Computed properties of IrPt2CuAl2 (P-4m2)

The starting structure is that of Al2Cu (P4/mmm), with half of the Cu replaced by Ir and half of the Al replaced by Pt in one ordered arrangement.

PBEsol: plane-wave DFT (VASP), gave the structure
MACE-MPA-0: machine-learned potential, relaxed for itself

Computing times, on virtual CPUs of a shared server
Method | k-points | One run
PBEsol (VASP) | 9×9×8 | 93 s on 1 CPU
MS2 (VASP) | 9×9×8 | 4.2 min on 2 CPUs
MACE-MPA-0 | n/a | under 1 s on 1 CPU
One run is the wall time to compute the 6-atom cell from scratch, at fixed geometry with those k-points, plus any analysis of its bands, orbitals and charges, which differs between methods.

A machine-learned potential finds that this structure, once disturbed, distorts and gains at least 142 meV per atom. The density of states is a broadened average over interpolated bands, and can be 20% or more from the value at the Fermi level itself.

{"space_group": "P-4m2 (No. 115)", "abc_angstrom": [4.337, 4.337, 5.304], "angles": [90, 90, 90], "sites": [["Al", "2g", 0, 0.5, 0.2532], ["Cu", "1d", 0, 0, 0.5], ["Ir", "1a", 0, 0, 0], ["Pt", "2g", 0.5, 0, 0.2704]]}

Property | PBEsol | MACE-MPA-0
Formation energy (eV/atom) | −0.250 | −0.289
Volume per atom (Å³) | 16.63 | 17.34
Density of states at E_F (states/eV per atom) | 0.46 | n/a

It has no band gap in PBEsol, and the states at the Fermi level are mainly Pt d and Ir d. With 12×12×10 k-points in place of 9×9×8, PBEsol gives a density of states at E_F of 0.53 states/eV per atom.

At 0 K, MACE-MPA-0 finds it unstable, with imaginary vibration at the zone centre (down to 83i cm⁻¹).